Crystal record: LiAuAl2S4 (I-4)

LiAuAl2S4 was derived from LiAgAl2S4 (I-4) by replacing Ag by Au.

The geometry is from r2SCAN (our DFT code, 500 eV cutoff) under symmetry constraints. Single-point runs followed with the hybrid HSE06 (VASP). Values from PBEsol (our DFT code) follow a separate relaxation.

Computing times, on virtual CPUs of a shared AMD EPYC server
Method | k-points | One run
r2SCAN (our DFT code) | 7×7×7 | 77 s on 1 CPU
PBEsol (our DFT code) | 7×7×7 | 45 s on 1 CPU
r2SCAN+D3(BJ) (our DFT code) | 7×7×7 | 38 s on 1 CPU
DSH (VASP) | 4×4×4 | not given
HSE06 (VASP) | 4×4×4 | not given
HSE06+BSE (VASP) | 7×7×7 | not given
One run is the wall time to compute the 8-atom cell from scratch, at fixed geometry with those k-points, plus any analysis of its bands, orbitals and charges, which differs between methods. One run of DSH (VASP) leaves out the run for its permittivity. The time of a method with +BSE in its name includes its semilocal bands and screening, but not the run whose gap it borrows.

The formation energy's elemental references include the S8 molecule.

Property | Method and value
Band gap (eV) | r2SCAN gives 2.40, HSE06 gives 3.09, PBEsol gives 1.97
Formation energy (eV/atom) | r2SCAN gives −1.123, PBEsol gives −0.961
Volume per atom (Å³) | r2SCAN gives 20.25, PBEsol gives 19.90
Mean static permittivity | PBEsol gives 8.8
Bulk modulus (GPa) | PBEsol gives 63
Harmonic-mean electron mass (m_e) | r2SCAN gives 0.266, PBEsol gives 0.241

In r2SCAN the gap is indirect; the valence edge is mainly S p and Au d; the conduction edge is mainly Au s and S s. Excitons were added by the Bethe-Salpeter equation (HSE06+BSE, in VASP), on r2SCAN bands moved rigidly to the gap of HSE06. The equation's k-mesh and limited bands can put its refractive index 5% off, or 10% near the absorption edge. HSE06's gap is often 1 to 3 eV too narrow in a wide-gap crystal, and about 1 eV in a thin film, which puts the excitons too low by as much, and an index up to 15% too high. In HSE06+BSE, the mean refractive index at 589 nm is 2.53.

At 0 K, r2SCAN finds a vibration that is very soft or unstable, though PBEsol finds no imaginary vibration at the zone centre.

The crystal is tetragonal (I-4). Its primitive cell in POSCAR format:
LiAuAl2S4
1.0
-2.7917 2.7917 5.1976
2.7917 -2.7917 5.1976
2.7917 2.7917 -5.1976
Li Al S Au
1 2 4 1
Direct
0 0 0
0.5 0.5 0
0.75 0.25 0.5
0.4043 0.8782 0.0401
0.1218 0.1618 0.5261
0.8382 0.3643 0.9599
0.6357 0.5957 0.4739
0.25 0.75 0.5

Li has 4 S at 2.43 Å; Al has 4 S at 2.26 Å; Au has 4 S at 2.52 Å.